BaLaPd2As2 (P-3m1)

BaLaPd2As2 was built from BaLaNi2As2 (P-3m1) by replacing Ni by Pd.

How was it computed?
r2SCAN: meta-GGA DFT (our DFT code), gave the structure
PBEsol: plane-wave DFT (our DFT code), relaxed for itself

Computing times, on virtual CPUs of a shared AMD EPYC server
Method | k-points | One run
r2SCAN (our DFT code) | 10×10×4 | 38 s on 1 CPU
PBEsol (our DFT code) | 10×10×4 | 25 s on 1 CPU
SCAN (VASP) | 10×10×4 | not given
mBEEF (VASP) | 10×10×4 | not given
HSE06 (our DFT code) | 8×8×3 | 43 s on 4 CPUs
One run is the wall time to compute the 6-atom cell from scratch, at fixed geometry with those k-points, plus any analysis of its bands, orbitals and charges, which differs between methods.

The plasma energy is the unscreened one, from the bands' slopes on the Fermi surface, which was sampled on a fine grid of its own, and not on the k-mesh. It is not the plasmon's energy, which is shifted by transitions between bands. Among metals that have been measured, Drude fits to optical data mostly come within 10% of such values for simple and noble metals. They are up to about 40% lower for transition metals and their compounds, and lower still for strongly correlated ones. The mean over directions is a root mean square, and can be far from the value in any one direction: here the values in the basal plane and along c differ by a factor of up to 7.7. In so anisotropic a metal, the value for the direction that conducts least is rough, and can be off twofold or more. The resistivity is only the part that phonons cause in a perfect, ordered crystal, by the Boltzmann equation with harmonic phonons and no thermal expansion. In tests, half of 74 compounds measured 1.1 to 2 times r2SCAN's value, or 1.2 to 2.1 times PBEsol's, in part from their defects. A quarter measured more, carbides often several times as much, and a few about a third less than was computed. The mean over directions is the inverse of the mean conductivity, and is near a polycrystal's value.

Where are the atoms?
data_BaLaPd2As2
_symmetry_space_group_name_H-M 'P-3m1'
_symmetry_Int_Tables_number 164
_cell_length_a 4.381
_cell_length_b 4.381
_cell_length_c 8.787
_cell_angle_alpha 90
_cell_angle_beta 90
_cell_angle_gamma 120
loop_
_atom_site_label
_atom_site_fract_x
_atom_site_fract_y
_atom_site_fract_z
Pd1 0.3333 0.6667 0.2681
As1 0.6667 0.3333 0.2714
Ba1 0 0 0
La1 0 0 0.5

What does the calculation predict?
Formation energy (eV/atom): r2SCAN gives −1.270, PBEsol gives −1.128
Volume per atom (Å³): r2SCAN gives 24.34, PBEsol gives 23.48
Resistivity from phonons at 300 K (mean over directions), in μΩ cm: r2SCAN gives 25.6, PBEsol gives 26.0
Drude plasma energy (mean over directions), in eV: r2SCAN gives 3.40, PBEsol gives 3.34

It has no band gap in r2SCAN, and the states at the Fermi level are mainly As p and Pd d. It has none in HSE06 either.

What is known of its stability?
At 0 K, r2SCAN finds no imaginary vibration in a supercell of 192 atoms.